Relaxed structures: BiNbTe4

In BiNbTe4, every Nb atom was replaced by Sb or Ta. Each began in the structure of BiNbTe4, and the atoms and the lattice relaxed within its symmetry.

BiNbTe4 (P21/m), unstable to distortion according to a learned potential, relaxed in r2SCAN (VASP):
{"group": "P2_1/m", "cell": {"a": 6.853, "b": 3.763, "c": 14.63, "beta": 91.25}, "sites": [["Bi", "2e", 0.231, 0.75, 0.946], ["Nb", "2e", 0.312, 0.25, 0.494], ["Te", "2e", 0.0772, 0.25, 0.8064], ["Te", "2e", 0.0781, 0.75, 0.5936], ["Te", "2e", 0.3776, 0.25, 0.1246], ["Te", "2e", 0.4144, 0.75, 0.3637]]}

BiNbTe4 (P21/m), unstable to distortion according to a learned potential, relaxed in PBEsol (VASP):
{"group": "P2_1/m", "cell": {"a": 6.703, "b": 3.633, "c": 14.079, "beta": 90.61}, "sites": [["Bi", "2e", 0.2245, 0.25, 0.0444], ["Nb", "2e", 0.3158, 0.75, 0.5066], ["Te", "2e", 0.0658, 0.75, 0.1984], ["Te", "2e", 0.0678, 0.25, 0.4025], ["Te", "2e", 0.3734, 0.75, 0.8702], ["Te", "2e", 0.4277, 0.25, 0.6451]]}

BiNbTe4 (P21/m), unstable to distortion according to a learned potential, relaxed in vdW-DF-C09 (SIESTA):
{"group": "P2_1/m", "cell": {"a": 6.703, "b": 3.72, "c": 14.187, "beta": 92.01}, "sites": [["Bi", "2e", 0.2257, 0.25, 0.0428], ["Nb", "2e", 0.3166, 0.75, 0.5076], ["Te", "2e", 0.0671, 0.25, 0.4021], ["Te", "2e", 0.0793, 0.75, 0.1972], ["Te", "2e", 0.366, 0.75, 0.8688], ["Te", "2e", 0.4335, 0.25, 0.6454]]}

BiSbTe4 (C2/m), relaxed in vdW-DF-C09 (SIESTA):
{"group": "C2/m", "cell": {"a": 6.974, "b": 4.638, "c": 12.013, "beta": 90.73}, "sites": [["Bi", "2b", 0, 0.5, 0], ["Sb", "2c", 0, 0, 0.5], ["Te", "4i", 0.1345, 0.5, 0.3513], ["Te", "4i", 0.1421, 0, 0.1568]]}
